Relaxed structures: Ba2TiTaO6

In Ba2TiTaO6, every Ti atom was replaced by Zr or Hf. Each began in the structure of Ba2TiTaO6, and the atoms and the lattice relaxed within its symmetry.

Ba2TiTaO6 (Fm-3m), relaxed in rMS-RPBEl (VASP):
{"group": "Fm-3m", "cell": {"a": 8.158}, "sites": [["Ba", "8c", 0.25, 0.25, 0.25], ["O", "24e", 0, 0, 0.2511], ["Ta", "4b", 0, 0, 0.5], ["Ti", "4a", 0, 0, 0]]}

Ba2ZrTaO6 (Fm-3m), relaxed in LDA (VASP):
{"group": "Fm-3m", "cell": {"a": 8.198}, "sites": [["Ba", "8c", 0.25, 0.25, 0.25], ["O", "24e", 0, 0, 0.2554], ["Ta", "4b", 0, 0, 0.5], ["Zr", "4a", 0, 0, 0]]}

Ba2ZrTaO6 (Fm-3m), relaxed in r2SCAN+rVV10 (VASP):
{"group": "Fm-3m", "cell": {"a": 8.281}, "sites": [["Ba", "8c", 0.25, 0.25, 0.25], ["O", "24e", 0, 0, 0.2558], ["Ta", "4b", 0, 0, 0.5], ["Zr", "4a", 0, 0, 0]]}

Ba2ZrTaO6 (Fm-3m), relaxed in rMS-RPBEl (VASP):
{"group": "Fm-3m", "cell": {"a": 8.347}, "sites": [["Ba", "8c", 0.25, 0.25, 0.25], ["O", "24e", 0, 0, 0.256], ["Ta", "4b", 0, 0, 0.5], ["Zr", "4a", 0, 0, 0]]}

Ba2HfTaO6 (Fm-3m), relaxed in LDA (VASP):
{"group": "Fm-3m", "cell": {"a": 8.159}, "sites": [["Ba", "8c", 0.25, 0.25, 0.25], ["Hf", "4a", 0, 0, 0], ["O", "24e", 0, 0, 0.2535], ["Ta", "4b", 0, 0, 0.5]]}

Ba2HfTaO6 (Fm-3m), relaxed in r2SCAN+rVV10 (VASP):
{"group": "Fm-3m", "cell": {"a": 8.237}, "sites": [["Ba", "8c", 0.25, 0.25, 0.25], ["Hf", "4a", 0, 0, 0], ["O", "24e", 0, 0, 0.2535], ["Ta", "4b", 0, 0, 0.5]]}

Ba2HfTaO6 (Fm-3m), relaxed in rMS-RPBEl (VASP):
{"group": "Fm-3m", "cell": {"a": 8.302}, "sites": [["Ba", "8c", 0.25, 0.25, 0.25], ["Hf", "4a", 0, 0, 0], ["O", "24e", 0, 0, 0.2537], ["Ta", "4b", 0, 0, 0.5]]}

Ba2ZrTaO6 (Fm-3m), held on the lattice of Ba2TiTaO6, relaxed in r2SCAN+rVV10 (VASP):
{"group": "Fm-3m", "cell": {"a": 8.086}, "sites": [["Ba", "8c", 0.25, 0.25, 0.25], ["O", "24e", 0, 0, 0.255], ["Ta", "4b", 0, 0, 0.5], ["Zr", "4a", 0, 0, 0]]}

Ba2ZrTaO6 (Fm-3m), held on the lattice of Ba2TiTaO6, relaxed in rMS-RPBEl (VASP):
{"group": "Fm-3m", "cell": {"a": 8.158}, "sites": [["Ba", "8c", 0.25, 0.25, 0.25], ["O", "24e", 0, 0, 0.2552], ["Ta", "4b", 0, 0, 0.5], ["Zr", "4a", 0, 0, 0]]}

Ba2ZrTaO6 (Fm-3m), held on the lattice of Ba2TiTaO6, relaxed in HSE06 (our DFT code):
{"group": "Fm-3m", "cell": {"a": 8.072}, "sites": [["Ba", "8c", 0.25, 0.25, 0.25], ["O", "24e", 0, 0, 0.2551], ["Ta", "4b", 0, 0, 0.5], ["Zr", "4a", 0, 0, 0]]}
